Computed properties of ScNi5In2 (I4/mmm)

This crystal was modelled from ScPd5In2 (I4/mmm) by replacing Pd by Ni.

Method
VASP relaxed the cell in r2SCAN, with PBE PAW potentials (Sc_sv, Ni, In_d), a 450 eV cutoff, Gaussian smearing of 0.1 eV.

Computing times, on virtual CPUs of a shared Intel Xeon server
Method | k-points | One run
r2SCAN (VASP) | 9×9×9 | 2.4 min on 6 CPUs
One run is the wall time to compute the 8-atom cell from scratch, at fixed geometry with those k-points, plus any analysis of its bands, orbitals and charges, which differs between methods.

The properties listed below are for a state with no moment on Ni. The density of states is a broadened average over interpolated bands, and can be 20% or more from the value at the Fermi level itself.

Structure
The crystal is tetragonal, I4/mmm (No. 139), with a = 4.074 Å, c = 13.390 Å. Its sites are Sc 2a (0, 0, 0); Ni 2b (0, 0, 1/2), 8g (0, 1/2, 0.1190); In 4e (0, 0, 0.2550).

Properties
Method | Formation energy (eV/atom) | Volume per atom (Å³) | Density of states at E_F (states/eV per atom)
r2SCAN | −0.174 | 13.89 | 0.63

It has no band gap in r2SCAN, and the states at the Fermi level are mainly Ni d. The machine-learned potential PET-OMat-S has no result, as it relaxes the crystal to another structure.